Monoclinic Cs4SnO4 from first principles

Cs4SnO4 was modelled from Rb4SnO4 (P-1) by replacing Rb by Cs.

How was it computed?
We optimised the atoms and lattice with plane-wave PBE in VASP, keeping the symmetry. We then ran the hybrid HSE06@PBE (GPAW) and r2SCAN (GPAW) on the result. For comparison we relaxed it with the machine-learned potential MACE-MPA-0.

Computing times, on virtual CPUs of a shared server
Method | k-points | One run
PBE (VASP) | 3×3×2 | not given
r2SCAN (GPAW) | 3×3×2 | 24 min on 8 CPUs
HSE06@PBE (GPAW) | 2×2×1 | 3.9 min on 8 CPUs
MACE-MPA-0 | n/a | under 1 s on 1 CPU
One run is the wall time to compute the 18-atom cell from scratch, at fixed geometry with those k-points, plus any analysis of its bands, orbitals and charges, which differs between methods.

An atom moved by 0.9 Å as the cell relaxed, so its bonds may not be those that it was built with.

What does the calculation predict?
Band gap (eV): PBE gives 2.31, HSE06@PBE gives 3.84, r2SCAN gives 2.85
Formation energy (eV/atom): PBE gives −1.467, MACE-MPA-0 gives −1.576
Volume per atom (Å³): PBE gives 27.54, MACE-MPA-0 gives 27.37
Bulk modulus (GPa): MACE-MPA-0 gives 27
Harmonic-mean electron mass (m_e): PBE gives 0.377
Highest TO phonon at Γ (cm⁻¹): PBE gives 585, MACE-MPA-0 gives 566

In PBE the gap is indirect; the valence edge is mainly O p; the conduction edge is mainly Cs s and O p. Local-orbital PBE in the program CP2K disagrees on the harmonic-mean electron mass, giving 0.516 m_e.

What is known of its stability?
At 0 K, PBE finds no imaginary vibration at the zone centre.

Where are the atoms?
Monoclinic, C2/c (No. 15), with a = 7.536 Å, b = 13.477 Å, c = 10.256 Å, β = 107.8°
O 8f (0.059, 0.2181, 0.6147), 8f (0.277, 0.4580, 0.1565)
Cs 8f (0.216, 0.1388, 0.1374), 8f (0.126, 0.3835, 0.4534)
Sn 4e (0, 0.1255, 3/4)

Sn has 4 O at 2.00 to 2.01 Å.